Relaxed structures: Co2PtNi3Si6

The amount of Pd in Co2PtNi3Si6 was varied, by putting it in place of one Ni atom (site 1 of 3) in cells of 48 and 24 atoms. In each cell the atoms and the lattice relaxed.

Pd substituting for Ni (site 1 of 3) in Co2PtNi3Si6 (Pm), 8.33% Pd, relaxed in PBE:
48
Lattice="-5.6849 6.6012 -0.0542 -5.6849 -6.6012 -0.0542 4.9095 0 7.8541" pbc="T T T"
Pt -9.182 -1.688 0.313
Pt -9.182 1.688 0.313
Pt -3.43 -1.669 0.424
Pt -3.43 1.669 0.424
Ni -6.946 -3.271 0.886
Pd -6.954 0 0.904
Ni -1.264 0 0.93
Ni -6.946 3.271 0.886
Si -5.516 -4.95 1.77
Si -5.449 -1.709 1.839
Si -5.449 1.709 1.839
Si -5.516 4.95 1.77
Si -9.103 0 2.219
Si -3.369 -3.338 2.291
Si -3.385 0 2.274
Si -3.369 3.338 2.291
Ni -7.517 -1.66 3.028
Ni -1.858 -1.655 3.027
Ni -7.517 1.66 3.028
Ni -1.858 1.655 3.027
Co -5.387 -3.333 3.484
Co -5.382 0 3.481
Co 0.276 0 3.51
Co -5.387 3.333 3.484
Si -3.891 -4.972 4.283
Si -3.901 -1.661 4.282
Si -3.901 1.661 4.282
Si -3.891 4.972 4.283
Si -7.457 0 4.72
Si -1.804 0 4.747
Si -1.794 -3.301 4.756
Si -1.794 3.301 4.756
Ni -5.961 -1.666 5.529
Ni -5.961 1.666 5.529
Ni -0.29 -1.642 5.553
Ni -0.29 1.642 5.553
Co -3.834 -3.325 5.904
Co -3.837 0 5.899
Co -3.834 3.325 5.904
Co 1.874 0 5.984
Si -2.288 -1.678 6.745
Si -2.288 1.678 6.745
Si -2.254 -4.946 6.795
Si -2.254 4.946 6.795
Si -5.873 0 7.242
Si -0.2 -3.262 7.295
Si -0.114 0 7.255
Si -0.2 3.262 7.295

Pd substituting for Ni (site 1 of 3) in Co2PtNi3Si6 (Pm), 16.7% Pd, relaxed in PBE:
24
Lattice="5.7236 -3.2679 0.0925 -5.7236 -3.2679 -0.0925 0.729 3.2679 -7.8943" pbc="T T T"
Pt 2.94 -1.594 -7.441
Pt 2.94 1.594 -7.441
Pd -0.549 0 -6.925
Ni 5.174 0 -6.883
Si 0.961 -1.709 -5.988
Si 0.961 1.709 -5.988
Si -2.653 0 -5.58
Si 3.048 0 -5.53
Ni -1.097 -1.702 -4.79
Ni 4.626 -1.566 -4.698
Co 1.033 0 -4.355
Co 1.085 -3.268 -4.267
Si -3.159 -1.67 -3.582
Si 2.564 -1.598 -3.489
Si -1.055 0 -3.131
Si -1.027 -3.268 -3.036
Ni 0.479 -4.947 -2.264
Ni 0.479 -1.589 -2.264
Co -3.069 -3.268 -1.907
Co 2.633 -3.268 -1.871
Si -1.524 -4.947 -1.069
Si -1.524 -1.589 -1.069
Si -5.13 -3.268 -0.57
Si 0.616 -3.268 -0.595
